Relaxed structures: LiPtAl2

In LiPtAl2, every Pt atom was replaced by Ni, Rh or Pd. Each began in the structure of LiPtAl2, and the atoms and the lattice relaxed within its symmetry.

LiPtAl2 (Fm-3m), relaxed in LDA (VASP):
{"group": "Fm-3m", "cell": {"a": 6.0}, "sites": [["Al", "8c", 0.25, 0.25, 0.25], ["Li", "4a", 0, 0, 0], ["Pt", "4b", 0, 0, 0.5]]}

LiPtAl2 (Fm-3m), relaxed in MS0 (VASP):
{"group": "Fm-3m", "cell": {"a": 6.034}, "sites": [["Al", "8c", 0.25, 0.25, 0.25], ["Li", "4a", 0, 0, 0], ["Pt", "4b", 0, 0, 0.5]]}

LiPtAl2 (Fm-3m), relaxed in HSE06 (our DFT code):
{"group": "Fm-3m", "cell": {"a": 6.043}, "sites": [["Al", "8c", 0.25, 0.25, 0.25], ["Li", "4a", 0, 0, 0], ["Pt", "4b", 0, 0, 0.5]]}

LiPtAl2 (Fm-3m), relaxed in HISS (our DFT code):
{"group": "Fm-3m", "cell": {"a": 6.027}, "sites": [["Al", "8c", 0.25, 0.25, 0.25], ["Li", "4a", 0, 0, 0], ["Pt", "4b", 0, 0, 0.5]]}

LiNiAl2 (Fm-3m), relaxed in r2SCAN (our DFT code):
{"group": "Fm-3m", "cell": {"a": 5.837}, "sites": [["Al", "8c", 0.25, 0.25, 0.25], ["Li", "4a", 0, 0, 0], ["Ni", "4b", 0, 0, 0.5]]}

LiNiAl2 (Fm-3m), relaxed in LDA (VASP):
{"group": "Fm-3m", "cell": {"a": 5.78}, "sites": [["Al", "8c", 0.25, 0.25, 0.25], ["Li", "4a", 0, 0, 0], ["Ni", "4b", 0, 0, 0.5]]}

LiNiAl2 (Fm-3m), relaxed in r2SCAN+rVV10 (VASP):
{"group": "Fm-3m", "cell": {"a": 5.828}, "sites": [["Al", "8c", 0.25, 0.25, 0.25], ["Li", "4a", 0, 0, 0], ["Ni", "4b", 0, 0, 0.5]]}

LiNiAl2 (Fm-3m), relaxed in MS0 (VASP):
{"group": "Fm-3m", "cell": {"a": 5.835}, "sites": [["Al", "8c", 0.25, 0.25, 0.25], ["Li", "4a", 0, 0, 0], ["Ni", "4b", 0, 0, 0.5]]}

LiNiAl2 (Fm-3m), relaxed in HSE06 (our DFT code):
{"group": "Fm-3m", "cell": {"a": 5.84}, "sites": [["Al", "8c", 0.25, 0.25, 0.25], ["Li", "4a", 0, 0, 0], ["Ni", "4b", 0, 0, 0.5]]}

LiNiAl2 (Fm-3m), relaxed in HISS (our DFT code):
{"group": "Fm-3m", "cell": {"a": 5.818}, "sites": [["Al", "8c", 0.25, 0.25, 0.25], ["Li", "4a", 0, 0, 0], ["Ni", "4b", 0, 0, 0.5]]}

LiRhAl2 (Fm-3m), relaxed in r2SCAN+rVV10 (VASP):
{"group": "Fm-3m", "cell": {"a": 5.987}, "sites": [["Al", "8c", 0.25, 0.25, 0.25], ["Li", "4a", 0, 0, 0], ["Rh", "4b", 0, 0, 0.5]]}

LiRhAl2 (Fm-3m), relaxed in MS0 (VASP):
{"group": "Fm-3m", "cell": {"a": 5.987}, "sites": [["Al", "8c", 0.25, 0.25, 0.25], ["Li", "4a", 0, 0, 0], ["Rh", "4b", 0, 0, 0.5]]}

LiRhAl2 (Fm-3m), relaxed in HSE06 (our DFT code):
{"group": "Fm-3m", "cell": {"a": 5.982}, "sites": [["Al", "8c", 0.25, 0.25, 0.25], ["Li", "4a", 0, 0, 0], ["Rh", "4b", 0, 0, 0.5]]}

LiRhAl2 (Fm-3m), relaxed in HISS (our DFT code):
{"group": "Fm-3m", "cell": {"a": 5.967}, "sites": [["Al", "8c", 0.25, 0.25, 0.25], ["Li", "4a", 0, 0, 0], ["Rh", "4b", 0, 0, 0.5]]}

LiPdAl2 (Fm-3m), relaxed in r2SCAN+rVV10 (VASP):
{"group": "Fm-3m", "cell": {"a": 6.051}, "sites": [["Al", "8c", 0.25, 0.25, 0.25], ["Li", "4a", 0, 0, 0], ["Pd", "4b", 0, 0, 0.5]]}

LiPdAl2 (Fm-3m), relaxed in MS0 (VASP):
{"group": "Fm-3m", "cell": {"a": 6.048}, "sites": [["Al", "8c", 0.25, 0.25, 0.25], ["Li", "4a", 0, 0, 0], ["Pd", "4b", 0, 0, 0.5]]}

LiPdAl2 (Fm-3m), relaxed in HSE06 (our DFT code):
{"group": "Fm-3m", "cell": {"a": 6.061}, "sites": [["Al", "8c", 0.25, 0.25, 0.25], ["Li", "4a", 0, 0, 0], ["Pd", "4b", 0, 0, 0.5]]}

LiPdAl2 (Fm-3m), relaxed in HISS (our DFT code):
{"group": "Fm-3m", "cell": {"a": 6.05}, "sites": [["Al", "8c", 0.25, 0.25, 0.25], ["Li", "4a", 0, 0, 0], ["Pd", "4b", 0, 0, 0.5]]}

LiNiAl2 (Fm-3m), held on the lattice of LiPtAl2, spin-polarized, relaxed in r2SCAN (our DFT code):
{"group": "Fm-3m", "cell": {"a": 6.047}, "sites": [["Al", "8c", 0.25, 0.25, 0.25], ["Li", "4a", 0, 0, 0], ["Ni", "4b", 0, 0, 0.5]]}

LiNiAl2 (Fm-3m), held on the lattice of LiPtAl2, spin-polarized, relaxed in PBEsol (our DFT code):
{"group": "Fm-3m", "cell": {"a": 6.037}, "sites": [["Al", "8c", 0.25, 0.25, 0.25], ["Li", "4a", 0, 0, 0], ["Ni", "4b", 0, 0, 0.5]]}

LiNiAl2 (Fm-3m), held on the lattice of LiPtAl2, spin-polarized, relaxed in LDA (VASP):
{"group": "Fm-3m", "cell": {"a": 6.0}, "sites": [["Al", "8c", 0.25, 0.25, 0.25], ["Li", "4a", 0, 0, 0], ["Ni", "4b", 0, 0, 0.5]]}

LiNiAl2 (Fm-3m), held on the lattice of LiPtAl2, spin-polarized, relaxed in r2SCAN+rVV10 (VASP):
{"group": "Fm-3m", "cell": {"a": 6.035}, "sites": [["Al", "8c", 0.25, 0.25, 0.25], ["Li", "4a", 0, 0, 0], ["Ni", "4b", 0, 0, 0.5]]}

LiNiAl2 (Fm-3m), held on the lattice of LiPtAl2, spin-polarized, relaxed in MS0 (VASP):
{"group": "Fm-3m", "cell": {"a": 6.034}, "sites": [["Al", "8c", 0.25, 0.25, 0.25], ["Li", "4a", 0, 0, 0], ["Ni", "4b", 0, 0, 0.5]]}
